Relaxed structures: Ru2Si

In Ru2Si, a fraction x of the Si atoms was replaced by Ge. Every composition used one cell of 12 atoms with 4 of these sites, and the atoms and the lattice relaxed.

Ru2Si (Pnma), relaxed in BEEF-vdW (VASP):
{"group": "Pnma", "cell": {"a": 5.316, "b": 4.04, "c": 7.45}, "sites": [["Ru", "4c", 0.0144, 0.25, 0.7883], ["Ru", "4c", 0.1668, 0.25, 0.4343], ["Si", "4c", 0.2018, 0.25, 0.0982]]}

Ru8Si3Ge (Pm), relaxed in PBEsol (VASP):
{"group": "Pm", "cell": {"a": 5.259, "b": 4.016, "c": 7.415, "beta": 90.09}, "sites": [["Ge", "1a", 0.6983, 0, 0.4007], ["Ru", "1a", 0.0154, 0, 0.7875], ["Ru", "1a", 0.17, 0, 0.4359], ["Ru", "1a", 0.5137, 0, 0.716], ["Ru", "1a", 0.6669, 0, 0.0602], ["Ru", "1b", 0.3317, 0.5, 0.9354], ["Ru", "1b", 0.4813, 0.5, 0.2838], ["Ru", "1b", 0.8366, 0.5, 0.5702], ["Ru", "1b", 0.9848, 0.5, 0.2115], ["Si", "1a", 0.1986, 0, 0.0988], ["Si", "1b", 0.3019, 0.5, 0.5983], ["Si", "1b", 0.8009, 0.5, 0.9019]]}

Ru8Si3Ge (Pm), relaxed in BEEF-vdW (VASP):
{"group": "Pm", "cell": {"a": 5.341, "b": 4.063, "c": 7.49, "beta": 90.1}, "sites": [["Ge", "1a", 0.7011, 0, 0.4008], ["Ru", "1a", 0.0144, 0, 0.7893], ["Ru", "1a", 0.1703, 0, 0.4351], ["Ru", "1a", 0.5125, 0, 0.7149], ["Ru", "1a", 0.6662, 0, 0.0604], ["Ru", "1b", 0.332, 0.5, 0.9345], ["Ru", "1b", 0.4818, 0.5, 0.2849], ["Ru", "1b", 0.8377, 0.5, 0.5717], ["Ru", "1b", 0.9856, 0.5, 0.2097], ["Si", "1a", 0.2017, 0, 0.0988], ["Si", "1b", 0.2992, 0.5, 0.5979], ["Si", "1b", 0.7974, 0.5, 0.902]]}

Ru4SiGe (Pmn21), relaxed in BEEF-vdW (VASP):
{"group": "Pmn2_1", "cell": {"a": 4.087, "b": 5.366, "c": 7.526}, "sites": [["Ge", "2a", 0, 0.9509, 0.099], ["Ru", "2a", 0, 0.268, 0.7141], ["Ru", "2a", 0, 0.4212, 0.0644], ["Ru", "2a", 0, 0.7622, 0.7865], ["Ru", "2a", 0, 0.9114, 0.4346], ["Si", "2a", 0, 0.4507, 0.4015]]}

Ru8SiGe3 (Pm), relaxed in PBEsol (VASP):
{"group": "Pm", "cell": {"a": 5.3, "b": 4.062, "c": 7.475, "beta": 90.13}, "sites": [["Ge", "1a", 0.6964, 0, 0.4016], ["Ge", "1b", 0.3035, 0.5, 0.5991], ["Ge", "1b", 0.8022, 0.5, 0.9008], ["Ru", "1a", 0.0179, 0, 0.7866], ["Ru", "1a", 0.1668, 0, 0.4307], ["Ru", "1a", 0.516, 0, 0.7177], ["Ru", "1a", 0.6638, 0, 0.0645], ["Ru", "1b", 0.3295, 0.5, 0.941], ["Ru", "1b", 0.4837, 0.5, 0.2816], ["Ru", "1b", 0.8346, 0.5, 0.5642], ["Ru", "1b", 0.9872, 0.5, 0.214], ["Si", "1a", 0.1983, 0, 0.0983]]}

Ru8SiGe3 (Pm), relaxed in BEEF-vdW (VASP):
{"group": "Pm", "cell": {"a": 5.383, "b": 4.116, "c": 7.565, "beta": 90.13}, "sites": [["Ge", "1a", 0.6987, 0, 0.4018], ["Ge", "1b", 0.3014, 0.5, 0.5991], ["Ge", "1b", 0.7997, 0.5, 0.9007], ["Ru", "1a", 0.0178, 0, 0.7881], ["Ru", "1a", 0.1672, 0, 0.4292], ["Ru", "1a", 0.5156, 0, 0.7171], ["Ru", "1a", 0.6629, 0, 0.0651], ["Ru", "1b", 0.329, 0.5, 0.941], ["Ru", "1b", 0.4842, 0.5, 0.2823], ["Ru", "1b", 0.8346, 0.5, 0.5647], ["Ru", "1b", 0.988, 0.5, 0.2128], ["Si", "1a", 0.2009, 0, 0.0981]]}

Ru2Ge (Pnma), relaxed in BEEF-vdW (VASP):
{"group": "Pnma", "cell": {"a": 5.401, "b": 4.143, "c": 7.602}, "sites": [["Ge", "4c", 0.1979, 0.25, 0.0988], ["Ru", "4c", 0.0154, 0.25, 0.7837], ["Ru", "4c", 0.1667, 0.25, 0.4359]]}
